Tl4SiGeS10 (P1)

This crystal was derived from In2SnS5 (P1) by replacing Sn by Ge, then replacing 50% of the Ge by Si in an ordered pattern, then replacing In by Tl.

Method
VASP relaxed the cell in r2SCAN, with PBE PAW potentials (Si, S, Ge_d, Tl_d), a 500 eV cutoff, Gaussian smearing of 0.02 eV. That geometry also served for the hybrid HSE06 (VASP).

Computing times, on virtual CPUs of a shared Intel Xeon server
Method | k-points | One run
r2SCAN (VASP) | 5×4×3 | not given
r2SCAN (GPAW) | 5×4×3 | 17 min on 8 CPUs
r2SCAN-L (VASP) | 5×4×3 | not given
MS0 (VASP) | 5×4×3 | not given
HSE06 (VASP) | 3×3×2 | not given
One run is the wall time to compute the 16-atom cell from scratch, at fixed geometry with those k-points, plus any analysis of its bands, orbitals and charges, which differs between methods. Semilocal runs correct the energies, forces and stresses of HSE06 (VASP) for a coarse k-mesh, and a single run's time leaves them out.

An atom moved by 1.2 Å as the cell relaxed, so its bonds may not be those that it was built with. Spin-orbit coupling is left out of the properties listed below, though the crystal holds Tl. The formation energy's elemental references include the S8 molecule. The HSE06 k-mesh is coarse, which can put its gap about 0.05 eV off.

Structure
The crystal is triclinic (P1). Its primitive cell in extended XYZ format, in Å:
16
Lattice="0.0144 4.5914 -5.6966 4.2285 -6.422 0.0603 -8.5391 -6.5217 0.1713" pbc="T T T"
S -0.862 -2.598 -0.584
S -2.983 -9.031 -0.453
S -0.603 -2.958 -4.106
S -6.917 -2.982 -4.196
S -1.086 -5.629 -2.066
S -7.381 -5.765 -2.037
S -4.105 -0.672 -4.466
S 2.236 -0.669 -4.63
S 2.626 -3.111 -2.63
S -3.69 -3.119 -2.489
Tl 3.958 -6.358 -0.234
Tl -2.402 -6.376 -0.085
Tl 1.667 -3.276 -0.283
Tl -0.486 -9.755 -0.107
Si -1.645 -3.592 -2.323
Ge -3.771 -10.076 -2.281

Stability
At 0 K, the machine-learned potential PET-OMat-S finds no imaginary vibration in a supercell of 64 atoms.

Properties
Property | r2SCAN | HSE06
Band gap (eV) | 1.35 | 1.93
Formation energy (eV/atom) | −0.271 | n/a
Volume per atom (Å³) | 28.99 | n/a
Harmonic-mean electron mass (m_e) | 0.265 | 0.272

In r2SCAN the gap is indirect; the valence edge is mainly S p; the conduction edge is mainly S p and Tl s.